Relaxed structures: GeBi2Se4

In a sheet of GeBi2Se4, every Bi atom was replaced by Sc, Ga or Sb. Each began in the structure of GeBi2Se4, and the atoms and the in-plane lattice relaxed within its symmetry.

A sheet of GeBi2Se4, relaxed in r2SCAN+rVV10 (VASP):
7
Lattice="4.0487 0 0 -2.0244 3.5063 0 0 0 23.5621" pbc="T T F"
Se 0 0 6.423
Ge 0 2.338 7.644
Se 2.024 1.169 9.914
Bi 0 0 11.538
Se 0 2.338 13.517
Bi 2.024 1.169 15.502
Se 0 0 17.104

A sheet of GeBi2Se4, relaxed in rev-vdW-DF2 (VASP):
7
Lattice="4.0729 0 0 -2.0365 3.5273 0 0 0 23.5621" pbc="T T F"
Se 0 0 6.442
Ge 0 2.352 7.687
Se 2.036 1.176 9.884
Bi 0 0 11.528
Se 0 2.352 13.502
Bi 2.036 1.176 15.491
Se 0 0 17.107

A sheet of GeSc2Se4, relaxed in r2SCAN+rVV10 (VASP):
7
Lattice="3.8085 0 0 -1.9043 3.2983 0 0 0 22.9011" pbc="T T F"
Se 0 0 5.852
Ge 0 2.199 7.211
Se 1.904 1.099 10.103
Sc 0 0 11.495
Se 0 2.199 13.271
Sc 1.904 1.099 15.063
Se 0 0 16.433

A sheet of GeSc2Se4, relaxed in rev-vdW-DF2 (VASP):
7
Lattice="3.8079 0 0 -1.904 3.2978 0 0 0 22.9011" pbc="T T F"
Se 0 0 5.947
Ge 0 2.199 7.332
Se 1.904 1.099 10.051
Sc 0 0 11.471
Se 0 2.199 13.226
Sc 1.904 1.099 15.009
Se 0 0 16.39

A sheet of GeSc2Se4, relaxed in LDA (GPAW):
7
Lattice="3.729 0 0 -1.8645 3.2294 0 0 0 22.9011" pbc="T T F"
Se 0 0 6.265
Ge 0 2.153 7.626
Se 1.865 1.076 9.966
Sc 0 0 11.422
Se 0 2.153 13.098
Sc 1.865 1.076 14.839
Se 0 0 16.211

A sheet of GeGa2Se4, unstable to distortion according to a learned potential, relaxed in r2SCAN+rVV10 (VASP):
7
Lattice="3.7359 0 0 -1.8679 3.2354 0 0 0 22.5708" pbc="T T F"
Se 0 0 6.306
Ge 0 2.157 7.67
Se 1.868 1.078 9.842
Ga 0 0 11.192
Se 0 2.157 12.794
Ga 1.868 1.078 14.641
Se 0 0 15.85

A sheet of GeGa2Se4, unstable to distortion according to a learned potential, relaxed in rev-vdW-DF2 (VASP):
7
Lattice="3.7658 0 0 -1.8829 3.2613 0 0 0 22.5708" pbc="T T F"
Se 0 0 6.287
Ge 0 2.174 7.674
Se 1.883 1.087 9.806
Ga 0 0 11.193
Se 0 2.174 12.792
Ga 1.883 1.087 14.656
Se 0 0 15.886

A sheet of GeGa2Se4, unstable to distortion according to a learned potential, relaxed in LDA (GPAW):
7
Lattice="3.6952 0 0 -1.8476 3.2002 0 0 0 22.5708" pbc="T T F"
Se 0 0 6.448
Ge 0 2.133 7.814
Se 1.848 1.067 9.788
Ga 0 0 11.188
Se 0 2.133 12.733
Ga 1.848 1.067 14.552
Se 0 0 15.772
